Tetragonal WSiC2 from first principles

WSiC2 was derived from MoSiC2 (R3m; itself made from SiC by substitution) by rearranging the Si and Mo atoms into a pattern of space group Pm, then replacing Mo by W.

How was it computed?
Structure relaxed by PBE in a DFT program. Relaxed separately: the machine-learned potential PET-OMat-S and r2SCAN.

Computing times, on virtual CPUs of a shared Intel Xeon (Granite Rapids) server
Method | k-points | One run
PBE | 11×11×7 | 19 s on 1 CPU
r2SCAN | 11×11×7 | 13 s on 1 CPU
PET-OMat-S | n/a | under 1 s on 1 CPU
One run is the wall time to compute the 4-atom cell from scratch, at fixed geometry with those k-points, plus any analysis of its bands, orbitals and charges, which differs between methods.

The density of states is a broadened average over interpolated bands, and can be 20% or more from the value at the Fermi level itself. The formation energy's elemental references include diamond-cubic C. The Fermi velocity is from interpolated bands, which at times puts it 10 to 20% too low.

Where are the atoms?
The crystal is tetragonal (P-4m2). Its primitive cell in POSCAR format:
WSiC2
1.0
-1.5712 -0.9071 2.5827
-1.5781 2.7334 0
-3.3969 -1.9612 -2.7553
C Si W
2 1 1
Direct
0 0 0.9786
0.5 0.5 0.5214
0.5 0 0.75
0 0.5 0.25

What is known of its stability?
At 0 K, PBE finds no imaginary vibration at the zone centre. In PBE it is unstable against its elements.

What does the calculation predict?
Property | PBE | PET-OMat-S | r2SCAN
Formation energy (eV/atom) | 0.425 | 0.397 | 0.416
Volume per atom (Å³) | 11.94 | 11.84 | 11.79
Bulk modulus (GPa) | 211 | 219 | 223
Density of states at E_F (states/eV per atom) | 0.72 | n/a | 0.70
Shear modulus (GPa) | 70 | 49 | 78
Debye temperature from elasticity (K) | 428 | 358 | 450
Highest phonon at Γ (cm⁻¹) | 700 | 709 | 722
Mean Fermi velocity (10⁵ m/s) | 3.9 | n/a | 4.0

It has no band gap in PBE, and the states at the Fermi level are mainly W d.